Relaxed structures: Ba2SnTiO6

In Ba2SnTiO6 at 8 GPa, every Sn atom was replaced by Hf or Pb. Each began in the structure of Ba2SnTiO6, and the atoms and the lattice relaxed at 8 GPa within its symmetry.

Ba2HfTiO6 (P4/mmm), at 8 GPa, relaxed in PBE (GPAW):
{"group": "P4/mmm", "cell": {"a": 5.727, "c": 4.083}, "sites": [["Ba", "2e", 0, 0.5, 0.5], ["Hf", "1a", 0, 0, 0], ["O", "1b", 0, 0, 0.5], ["O", "1d", 0.5, 0.5, 0.5], ["O", "4j", 0.2572, 0.2572, 0], ["Ti", "1c", 0.5, 0.5, 0]]}

Ba2PbTiO6 (P4/mmm), at 8 GPa, relaxed in PBE (GPAW):
{"group": "P4/mmm", "cell": {"a": 5.789, "c": 4.129}, "sites": [["Ba", "2e", 0, 0.5, 0.5], ["O", "1b", 0, 0, 0.5], ["O", "1d", 0.5, 0.5, 0.5], ["O", "4j", 0.2623, 0.2623, 0], ["Pb", "1a", 0, 0, 0], ["Ti", "1c", 0.5, 0.5, 0]]}
